Relaxed structures: WMo3Te8

Biaxial strain was applied to WMo3Te8 in the (001) plane. Positive strain is tensile. Indices refer to the conventional cell of the ordered crystal (Pm). The atoms and the rest of the lattice relaxed, so that the only stress is the imposed one.

WMo3Te8 (Pm), -1.5% biaxial strain in the (001) plane, relaxed in PBE+D3(BJ) (GPAW):
{"group": "Pm", "cell": {"a": 6.215, "b": 3.416, "c": 13.549, "beta": 94.03}, "sites": [["Mo", "1a", 0.1815, 0, 0.9937], ["Mo", "1b", 0.3177, 0.5, 0.4914], ["Mo", "1b", 0.8204, 0.5, 0.0067], ["Te", "1a", 0.088, 0, 0.6075], ["Te", "1a", 0.4024, 0, 0.3449], ["Te", "1a", 0.554, 0, 0.8925], ["Te", "1a", 0.9441, 0, 0.1534], ["Te", "1b", 0.0576, 0.5, 0.847], ["Te", "1b", 0.4478, 0.5, 0.108], ["Te", "1b", 0.5962, 0.5, 0.6548], ["Te", "1b", 0.91, 0.5, 0.3922], ["W", "1a", 0.6801, 0, 0.508]]}

WMo3Te8 (Pm), +1.5% biaxial strain in the (001) plane, relaxed in PBE+D3(BJ) (GPAW):
{"group": "Pm", "cell": {"a": 6.404, "b": 3.52, "c": 13.085, "beta": 94.08}, "sites": [["Mo", "1a", 0.1815, 0, 0.9937], ["Mo", "1b", 0.3182, 0.5, 0.4918], ["Mo", "1b", 0.8195, 0.5, 0.0064], ["Te", "1a", 0.0881, 0, 0.6065], ["Te", "1a", 0.4026, 0, 0.343], ["Te", "1a", 0.5553, 0, 0.8937], ["Te", "1a", 0.9426, 0, 0.155], ["Te", "1b", 0.0582, 0.5, 0.8449], ["Te", "1b", 0.4457, 0.5, 0.1066], ["Te", "1b", 0.5974, 0.5, 0.657], ["Te", "1b", 0.9104, 0.5, 0.3935], ["W", "1a", 0.6806, 0, 0.5079]]}

WMo3Te8 (Pm), +3% biaxial strain in the (001) plane, relaxed in PBE+D3(BJ) (GPAW):
{"group": "Pm", "cell": {"a": 6.499, "b": 3.572, "c": 12.924, "beta": 94.04}, "sites": [["Mo", "1a", 0.1828, 0, 0.9938], ["Mo", "1b", 0.3176, 0.5, 0.492], ["Mo", "1b", 0.8188, 0.5, 0.0062], ["Te", "1a", 0.0872, 0, 0.606], ["Te", "1a", 0.4023, 0, 0.3428], ["Te", "1a", 0.5566, 0, 0.8942], ["Te", "1a", 0.9422, 0, 0.155], ["Te", "1b", 0.0592, 0.5, 0.8449], ["Te", "1b", 0.445, 0.5, 0.1062], ["Te", "1b", 0.5973, 0.5, 0.6571], ["Te", "1b", 0.9102, 0.5, 0.394], ["W", "1a", 0.6807, 0, 0.5077]]}

WMo3Te8 (Pm), +3% biaxial strain in the (001) plane, other dimensions held, relaxed in PBE+D3(BJ) (GPAW):
{"group": "Pm", "cell": {"a": 6.499, "b": 3.572, "c": 13.282, "beta": 94.31}, "sites": [["Mo", "1a", 0.1817, 0, 0.9938], ["Mo", "1b", 0.3182, 0.5, 0.4919], ["Mo", "1b", 0.8197, 0.5, 0.0065], ["Te", "1a", 0.0887, 0, 0.6041], ["Te", "1a", 0.401, 0, 0.3462], ["Te", "1a", 0.5559, 0, 0.896], ["Te", "1a", 0.9436, 0, 0.1519], ["Te", "1b", 0.0577, 0.5, 0.8483], ["Te", "1b", 0.4455, 0.5, 0.1044], ["Te", "1b", 0.599, 0.5, 0.6535], ["Te", "1b", 0.9088, 0.5, 0.3958], ["W", "1a", 0.6802, 0, 0.5076]]}
